Computed properties of BaPtF (R-3m)

The starting structure is a calculated one from the Alexandria database (agm001011325).

Structure relaxed by r2SCAN in the program VASP. Also run on that structure: the hybrid HSE06 (VASP).

Computing times, on virtual CPUs of a shared Intel Xeon server
Method | k-points | One run
r2SCAN (VASP) | 10×10×10 | not given
r2SCAN (GPAW) | 10×10×10 | 13 min on 8 CPUs
OFR2 (VASP) | 10×10×10 | not given
r2SCAN+rVV10 (VASP) | 10×10×10 | not given
B1WC (VASP) | 5×5×5 | not given
HSE06 (VASP) | 5×5×5 | not given
One run is the wall time to compute the 6-atom cell from scratch, at fixed geometry with those k-points, plus any analysis of its bands, orbitals and charges, which differs between methods.

Spin-orbit coupling is left out of the properties listed below, though the crystal holds Pt. For the thermal conductivity, force constants were fitted to randomly displaced supercells, with k-meshes of their own, for the phonons' Boltzmann equation with three-phonon, four-phonon and isotope scattering. The crystal is perfect, ordered and at its 0 K volume, and conduction and scattering by electrons are left out. With r2SCAN or PBEsol, half of about 90 measured crystals came within a fifth and nine in ten within a factor of 2, not counting the softest and most anharmonic, for which no value is given. Where no program gave Born charges under r2SCAN, PBEsol's were used, which in eleven tests changed a value by up to 4%.

The crystal is trigonal (R-3m). Its primitive cell in JSON:
{"lattice_angstrom": [[2.1904, 3.7938, 0.0], [-2.1904, 3.7938, 0.0], [0.0, -2.5292, 8.3423]], "species": ["F", "F", "Ba", "Ba", "Pt", "Pt"], "fractional": [[0.2007, 0.2007, 0.6021], [0.7993, 0.7993, 0.3979], [0.0934, 0.0934, 0.2801], [0.9066, 0.9066, 0.7199], [0.3347, 0.3347, 0.004], [0.6653, 0.6653, 0.996]]}

At 0 K, PBEsol in the program VASP finds no imaginary vibration at the zone centre.

Property | r2SCAN | HSE06
Band gap (eV) | 0.55 | 0.82
Formation energy (eV/atom) | −2.476 | n/a
Volume per atom (Å³) | 23.11 | n/a
Mean lattice thermal conductivity at 300 K (W/(m K)) | 6.32 | n/a

In r2SCAN the gap is indirect; the valence edge is mainly Pt d. LDA in the program GPAW disagrees on the band gap, giving 0.23 eV. The hybrid B1WC in the program VASP disagrees on the band gap, giving 1.09 eV.